Relaxed structures: Ni7Cu3

Films of Ni7Cu3 were cut with (100) or (110) faces. Each has the bulk's composition, and bare surfaces. Indices refer to the conventional cell of the ordered crystal (C2/m). On the cubic axes of the simpler crystal in which Ni and Cu aren't told apart, (100) is of the type {110} and (110) is of the type {511}. The in-plane lattice was held at the bulk's, and all atoms relaxed.

Ni7Cu3 (C2/m), spin-polarized, relaxed in r2SCAN:
{"group": "C2/m", "cell": {"a": 12.624, "b": 3.496, "c": 4.966, "beta": 101.32}, "sites": [["Cu", "2c", 0, 0, 0.5], ["Cu", "4i", 0.1999, 0, 0.0992], ["Ni", "2a", 0, 0, 0], ["Ni", "4i", 0.0981, 0.5, 0.7986], ["Ni", "4i", 0.1, 0.5, 0.3004], ["Ni", "4i", 0.1999, 0, 0.5973]]}

The (100) surface of Ni7Cu3 (C2/m), 12.3 Å film, spin-polarized, relaxed in r2SCAN:
20
Lattice="3.4961 0 0 0 4.9662 0 0 0 24.098" pbc="T T F"
Cu 1.748 1.223 6.507
Ni 1.748 3.707 6.572
Ni 0 2.468 7.694
Ni 0 4.943 7.689
Ni 1.748 1.219 8.952
Cu 1.748 3.706 8.974
Ni 0 2.465 10.173
Ni 0 4.944 10.196
Cu 1.748 1.224 11.426
Ni 1.748 3.716 11.431
Cu 0 2.456 12.672
Ni 0 4.93 12.667
Ni 1.748 1.215 13.925
Ni 1.748 3.702 13.902
Ni 0 2.46 15.146
Cu 0 4.94 15.124
Ni 1.748 1.212 16.404
Ni 1.748 3.703 16.409
Ni 0 4.939 17.526
Cu 0 2.457 17.591

The (100) surface of Ni7Cu3 (C2/m), 12.3 Å film, spin-polarized, relaxed in PBEsol:
20
Lattice="3.4901 0 0 0 4.9355 0 0 0 24.098" pbc="T T F"
Cu 1.745 1.22 6.526
Ni 1.745 3.689 6.601
Ni 0 2.458 7.712
Ni 0 4.912 7.71
Ni 1.745 1.213 8.959
Cu 1.745 3.684 8.99
Ni 0 2.451 10.186
Ni 0 4.92 10.203
Cu 1.745 1.218 11.426
Ni 1.745 3.697 11.434
Cu 0 2.439 12.672
Ni 0 4.896 12.664
Ni 1.745 1.206 13.912
Ni 1.745 3.673 13.895
Ni 0 2.444 15.139
Cu 0 4.909 15.108
Ni 1.745 1.199 16.386
Ni 1.745 3.68 16.388
Ni 0 4.904 17.497
Cu 0 2.437 17.572

The (110) surface of Ni7Cu3 (C2/m), 10.1 Å film, spin-polarized, relaxed in r2SCAN:
30
Lattice="4.9662 -0.0048 0 -1.2328 6.4328 0 0 0 22.4099" pbc="T T F"
Ni 0.016 5.696 6.623
Ni 2.471 5.684 6.629
Cu -0.015 3.313 7.174
Ni 2.461 3.407 7.219
Cu 2.473 1.025 7.736
Ni -0.012 0.931 7.808
Ni 1.259 5.02 8.524
Cu 3.745 4.982 8.572
Ni 1.232 2.604 9.175
Ni 3.705 2.584 9.171
Ni 3.715 0.25 9.836
Ni 1.248 0.275 9.829
Cu 0.001 4.273 10.555
Ni 2.464 4.276 10.562
Ni -0.002 1.907 11.205
Cu 2.481 1.905 11.205
Ni 1.265 5.966 11.848
Cu 3.729 5.969 11.855
Ni 3.714 3.534 12.581
Ni 1.247 3.559 12.574
Ni 1.257 1.225 13.239
Ni 3.731 1.205 13.234
Cu -0.015 5.26 13.838
Ni 2.471 5.222 13.886
Ni 0.008 2.883 14.602
Cu 2.49 2.784 14.674
Ni 2.501 0.402 15.191
Cu 0.011 0.501 15.236
Ni 3.714 4.546 15.787
Ni 1.259 4.558 15.78

The (110) surface of Ni7Cu3 (C2/m), 10.1 Å film, spin-polarized, relaxed in PBEsol:
30
Lattice="4.9355 -0.0006 0 -1.2198 6.4065 0 0 0 22.4099" pbc="T T F"
Ni 0.022 5.675 6.638
Ni 2.478 5.669 6.644
Cu -0.013 3.302 7.176
Ni 2.451 3.39 7.253
Cu 2.464 1.016 7.74
Ni -0.002 0.934 7.823
Ni 1.253 4.994 8.546
Cu 3.727 4.964 8.578
Ni 1.227 2.597 9.174
Ni 3.692 2.57 9.178
Ni 3.695 0.248 9.839
Ni 1.244 0.271 9.835
Cu 0.002 4.255 10.56
Ni 2.452 4.261 10.56
Ni 0 1.899 11.205
Cu 2.468 1.899 11.205
Ni 1.263 5.944 11.85
Cu 3.713 5.95 11.85
Ni 1.24 3.55 12.571
Ni 3.691 3.528 12.575
Ni 1.243 1.229 13.232
Ni 3.708 1.202 13.235
Cu -0.011 5.241 13.832
Ni 2.463 5.21 13.864
Ni 0.002 2.865 14.587
Cu 2.471 2.782 14.67
Ni 2.484 0.408 15.157
Cu 0.012 0.497 15.234
Ni 1.237 4.536 15.766
Ni 3.694 4.53 15.771
